Relaxed structures: Sn2TeS6

In Sn2TeS6, every S atom was replaced by O or Se. Each began in the structure of Sn2TeS6, and the atoms and the lattice relaxed within its symmetry.

Sn2TeS6 (P-31m), relaxed in rev-vdW-DF2 (VASP):
{"group": "P-31m", "cell": {"a": 6.461, "c": 5.893}, "sites": [["S", "6k", 0, 0.3449, 0.2559], ["Sn", "2c", "1/3", "2/3", 0], ["Te", "1a", 0, 0, 0]]}

Sn2TeO6 (P-31m), unstable to distortion according to a learned potential, relaxed in rev-vdW-DF2 (VASP):
{"group": "P-31m", "cell": {"a": 5.729, "c": 4.509}, "sites": [["O", "6k", 0, 0.3449, 0.2207], ["Sn", "2c", "1/3", "2/3", 0], ["Te", "1a", 0, 0, 0]]}

Sn2TeSe6 (P-31m), relaxed in rev-vdW-DF2 (VASP):
{"group": "P-31m", "cell": {"a": 6.747, "c": 6.128}, "sites": [["Se", "6k", 0, 0.3428, 0.2663], ["Sn", "2c", "1/3", "2/3", 0], ["Te", "1a", 0, 0, 0]]}

Sn2TeSe6 (P-31m), held on the lattice of Sn2TeS6, relaxed in r2SCAN+D3(BJ) (VASP):
{"group": "P-31m", "cell": {"a": 6.42, "c": 5.963}, "sites": [["Se", "6k", 0, 0.3413, 0.2755], ["Sn", "2c", "1/3", "2/3", 0], ["Te", "1a", 0, 0, 0]]}

Sn2TeSe6 (P-31m), held on the lattice of Sn2TeS6, relaxed in rev-vdW-DF2 (VASP):
{"group": "P-31m", "cell": {"a": 6.462, "c": 5.895}, "sites": [["Se", "6k", 0, 0.3397, 0.2854], ["Sn", "2c", "1/3", "2/3", 0], ["Te", "1a", 0, 0, 0]]}
